Relaxed structures: Zr4CN3

In Zr4CN3, one C atom in 4 was replaced by B, P or Cl. All runs used one cell of 32 atoms, in which the atoms and the lattice relaxed.

B substituting for C in Zr4CN3 (P-1), 1 in 4, relaxed in r2SCAN:
32
Lattice="0.003 -6.5558 0.0021 7.1327 -1.6422 -0.0043 0.3689 1.6361 8.4912" pbc="T T T"
N 2.267 -4.919 0.497
N 2.267 -1.64 0.498
Zr 4.511 -4.916 1.073
Zr 4.515 -1.644 1.078
N 6.749 -4.919 1.535
N 6.749 -1.642 1.538
Zr 1.855 -3.277 2.129
Zr 1.848 -0.002 2.133
N 4.1 -6.55 2.622
N 4.1 -3.289 2.623
Zr 6.38 -6.547 3.181
Zr 6.377 -3.296 3.178
C 1.521 -4.914 3.701
C 1.511 -1.646 3.699
Zr 3.759 -4.919 4.249
Zr 3.74 -1.642 4.245
C 5.996 -4.921 4.783
B 5.993 -1.643 4.781
Zr 1.114 -3.28 5.284
Zr 1.14 -0.002 5.296
N 3.375 -3.291 5.867
N 3.384 0.006 5.866
Zr 5.651 -6.549 6.379
Zr 5.649 -3.294 6.376
N 0.785 -4.911 6.946
N 0.784 -1.65 6.946
Zr 3.004 -4.923 7.423
Zr 3.008 -1.643 7.417
N 5.228 -4.921 8.009
N 5.228 -1.644 8.002
Zr 7.498 -4.925 8.483
Zr 7.492 -1.642 8.478

B substituting for C in Zr4CN3 (P-1), 1 in 4, relaxed in PBEsol:
32
Lattice="0.004 -6.5054 0.002 7.0764 -1.6307 -0.0051 0.3647 1.6235 8.425" pbc="T T T"
N 2.247 -4.882 0.495
N 2.246 -1.628 0.497
Zr 4.471 -4.879 1.064
Zr 4.474 -1.632 1.068
N 6.698 -4.883 1.529
N 6.696 -1.63 1.533
Zr 1.845 -3.253 2.106
Zr 1.838 -0.002 2.108
N 4.071 -6.502 2.61
N 4.071 -3.262 2.61
Zr 6.33 -6.493 3.143
Zr 6.327 -3.276 3.141
C 1.504 -4.878 3.673
C 1.495 -1.632 3.672
Zr 3.728 -4.881 4.214
Zr 3.703 -1.631 4.209
C 5.951 -4.884 4.745
B 5.948 -1.631 4.743
Zr 1.109 -3.256 5.252
Zr 1.139 -0.002 5.264
N 3.351 -3.263 5.814
N 3.359 0.002 5.812
Zr 5.601 -6.495 6.338
Zr 5.599 -3.274 6.336
N 0.77 -4.875 6.884
N 0.77 -1.636 6.883
Zr 2.981 -4.885 7.364
Zr 2.984 -1.631 7.36
N 5.191 -4.884 7.942
N 5.191 -1.632 7.934
Zr 7.441 -4.888 8.416
Zr 7.435 -1.631 8.412

P substituting for C in Zr4CN3 (P-1), 1 in 4, relaxed in r2SCAN:
32
Lattice="0.002 -6.5932 -0.0002 7.1806 -1.6505 -0.0038 0.373 1.6484 8.5462" pbc="T T T"
Zr 0.023 -4.941 0.004
N 2.271 -4.944 0.506
N 2.272 -1.65 0.5
Zr 4.504 -4.953 1.061
Zr 4.528 -1.644 1.073
N 6.795 -4.943 1.515
N 6.791 -1.654 1.539
Zr 1.886 -3.303 2.135
Zr 1.866 0.003 2.136
N 4.124 -6.591 2.644
N 4.129 -3.302 2.634
Zr 6.454 -6.503 3.117
Zr 6.453 -3.393 3.12
C 1.532 -4.941 3.723
C 1.49 -1.653 3.709
Zr 3.647 -1.66 4.229
Zr 3.785 -4.938 4.271
C 6.041 -4.948 4.811
P 6.043 -1.65 4.815
Zr 1.12 -3.301 5.324
Zr 1.267 0.007 5.355
N 3.393 -3.304 5.901
N 3.431 0.006 5.91
Zr 5.647 -6.492 6.499
Zr 5.663 -3.396 6.509
N 0.781 -4.939 6.995
N 0.79 -1.655 6.987
Zr 3.021 -4.938 7.482
Zr 3.033 -1.656 7.474
N 5.273 -4.951 8.095
N 5.278 -1.645 8.064
Zr 0.373 -0.004 8.54

P substituting for C in Zr4CN3 (P-1), 1 in 4, relaxed in PBEsol:
32
Lattice="0.0015 -6.5412 -0.0002 7.1236 -1.6369 -0.0042 0.3696 1.6354 8.4788" pbc="T T T"
Zr 0.024 -4.904 0.004
N 2.253 -4.905 0.505
N 2.254 -1.636 0.501
Zr 4.466 -4.911 1.055
Zr 4.489 -1.632 1.067
N 6.745 -4.905 1.505
N 6.739 -1.639 1.535
Zr 1.872 -3.276 2.108
Zr 1.853 0.003 2.112
N 4.093 -6.539 2.63
N 4.096 -3.275 2.621
Zr 6.398 -6.454 3.082
Zr 6.393 -3.363 3.084
C 1.515 -4.902 3.696
C 1.473 -1.639 3.682
Zr 3.755 -4.9 4.238
Zr 3.621 -1.647 4.196
C 5.994 -4.908 4.773
P 5.998 -1.637 4.774
Zr 1.113 -3.275 5.289
Zr 1.259 0.008 5.323
N 3.37 -3.277 5.849
N 3.408 0.005 5.858
Zr 5.604 -6.446 6.456
Zr 5.615 -3.364 6.464
N 0.77 -4.899 6.929
N 0.776 -1.642 6.924
Zr 2.996 -4.899 7.425
Zr 3.01 -1.642 7.415
N 5.231 -4.91 8.029
N 5.237 -1.633 7.994
Zr 0.372 -0.003 8.471

Cl substituting for C in Zr4CN3 (P-1), 1 in 4, relaxed in r2SCAN:
32
Lattice="0.0009 -6.5928 -0.0015 7.1769 -1.6492 -0.0044 0.3728 1.6501 8.5359" pbc="T T T"
Zr 0.034 -4.934 0.008
N 2.265 -4.944 0.505
N 2.267 -1.652 0.497
Zr 4.483 -4.958 1.041
Zr 4.529 -1.635 1.067
N 6.797 -4.942 1.5
N 6.779 -1.651 1.564
Zr 1.852 -6.58 2.135
Zr 1.892 -3.29 2.142
N 4.151 -3.285 2.638
N 4.139 -6.61 2.663
Zr 6.466 -6.443 3.059
Zr 6.474 -3.442 3.065
C 1.512 -4.953 3.726
C 1.462 -1.637 3.713
Zr 3.571 -1.666 4.202
Zr 3.793 -4.928 4.268
C 6.036 -4.946 4.799
Cl 6.043 -1.646 4.822
Zr 1.102 -3.307 5.315
Zr 1.343 0.011 5.37
N 3.416 -3.274 5.876
N 3.456 -0.018 5.881
Zr 5.612 -6.424 6.543
Zr 5.646 -3.461 6.557
N 0.753 -4.952 6.972
N 0.775 -1.635 6.955
Zr 3.024 -4.947 7.461
Zr 3.039 -1.662 7.46
N 5.284 -1.643 8.024
N 5.267 -4.947 8.118
Zr 7.545 -1.659 8.53

Cl substituting for C in Zr4CN3 (P-1), 1 in 4, relaxed in PBEsol:
32
Lattice="-0.0006 -6.5369 -0.0027 7.119 -1.6336 -0.0047 0.37 1.6378 8.4658" pbc="T T T"
Zr 0.03 -4.895 0.006
N 2.247 -4.902 0.503
N 2.249 -1.636 0.497
Zr 4.451 -4.911 1.039
Zr 4.491 -1.625 1.06
N 6.746 -4.899 1.495
N 6.729 -1.634 1.554
Zr 1.841 -6.527 2.109
Zr 1.878 -3.265 2.112
N 4.102 -6.55 2.641
N 4.112 -3.257 2.621
Zr 6.406 -6.4 3.034
Zr 6.41 -3.4 3.039
C 1.497 -4.908 3.694
C 1.451 -1.625 3.683
Zr 3.759 -4.887 4.231
Zr 3.557 -1.648 4.174
C 5.988 -4.901 4.762
Cl 6.002 -1.631 4.777
Zr 1.099 -3.275 5.279
Zr 1.321 0.012 5.33
N 3.387 -3.251 5.825
N 3.43 -0.011 5.832
Zr 5.575 -6.385 6.485
Zr 5.601 -3.411 6.497
N 0.746 -4.905 6.908
N 0.764 -1.623 6.895
Zr 2.991 -4.9 7.401
Zr 3.012 -1.643 7.401
N 5.222 -4.9 8.034
N 5.238 -1.628 7.956
Zr 7.484 -1.638 8.456
